Relaxed structures: ScInGa2O6

In ScInGa2O6, every Sc atom was replaced by Al or Y. Each began in the structure of ScInGa2O6, and the atoms and the lattice relaxed within its symmetry.

AlInGa2O6 (P-3m1), relaxed in PBEsol (Quantum ESPRESSO):
{"group": "P-3m1", "cell": {"a": 3.212, "c": 11.954}, "sites": [["Al", "1b", 0, 0, 0.5], ["Ga", "2d", "1/3", "2/3", 0.2597], ["In", "1a", 0, 0, 0], ["O", "2c", 0, 0, 0.2599], ["O", "2d", "1/3", "2/3", 0.0928], ["O", "2d", "1/3", "2/3", 0.4264]]}

YInGa2O6 (P-3m1), held on the lattice of ScInGa2O6, relaxed in PBEsol (Quantum ESPRESSO):
{"group": "P-3m1", "cell": {"a": 3.308, "c": 11.864}, "sites": [["Ga", "2d", "1/3", "2/3", 0.2478], ["In", "1a", 0, 0, 0], ["O", "2c", 0, 0, 0.2494], ["O", "2d", "1/3", "2/3", 0.0856], ["O", "2d", "1/3", "2/3", 0.4089], ["Y", "1b", 0, 0, 0.5]]}
